Tetragonal Sr2Rh4NiSb3 from first principles

The starting structure is a calculated one from the Alexandria database (agm004532020).

PBEsol: plane-wave DFT (VASP), gave the structure
MACE-MPA-0: machine-learned potential, relaxed for itself
r2SCAN: meta-GGA DFT (GPAW), at the PBEsol geometry
mBEEF: meta-GGA DFT (VASP), at the PBEsol geometry

Computing times, on virtual CPUs of a shared Intel Xeon server
Method | k-points | One run
PBEsol (VASP) | 8×8×3 | not given
r2SCAN (GPAW) | 8×8×3 | 10 min on 8 CPUs
mBEEF (VASP) | 8×8×3 | not given
MACE-MPA-0 | n/a | under 1 s on 1 CPU
PBEsol+DMFT (w2dynamics) | 8×8×4 | not given
One run is the wall time to compute the 10-atom cell from scratch, at fixed geometry with those k-points, plus any analysis of its bands, orbitals and charges, which differs between methods. DMFT's k-points and times are for primitive cells, which can have fewer atoms, and one run covers its bands and all the iterations of its loop.

mBEEF is a meta-GGA that was fitted to molecules, solids and adsorption together. The density of states is a broadened average over interpolated bands, and can be 20% or more from the value at the Fermi level itself. The spins were started parallel, and another order may lie lower.

Tetragonal, P-4m2 (No. 115), with a = 4.346 Å, c = 10.730 Å
Ni 1a (0, 0, 0)
Sr 2g (0, 1/2, 0.2392)
Rh 1c (1/2, 1/2, 1/2), 1d (0, 0, 1/2), 2g (1/2, 0, 0.1238)
Sb 1b (1/2, 1/2, 0), 2g (1/2, 0, 0.3645)

Property | Method and value
Formation energy (eV/atom) | PBEsol gives −0.566, MACE-MPA-0 gives −0.598
Spin moment per atom (μB) | PBEsol gives 0.06, r2SCAN gives 0.11, mBEEF gives 0.11
Volume per atom (Å³) | PBEsol gives 20.26, MACE-MPA-0 gives 21.09
Bulk modulus (GPa) | MACE-MPA-0 gives 88
Density of states at E_F (states/eV per atom) | PBEsol gives 0.82, r2SCAN gives 0.65, mBEEF gives 0.64

It has no band gap in PBEsol, and the states at the Fermi level are mainly Rh d and Ni d. Dynamical mean-field theory (PBEsol+DMFT in w2dynamics; U = 8.5 eV and J = 0.93 eV on Ni d; U = 4.5 eV and J = 0.67 eV on Rh d; a static U of 2 eV on Sb p) describes the paramagnet at 600 K. Such results depend on U and J, and some true Mott insulators stay metals. The paramagnet is a Fermi liquid. It has a mass enhancement of 1.5 and no large unscreened d moment.

At 0 K, MACE-MPA-0 finds no imaginary vibration in a supercell of 40 atoms.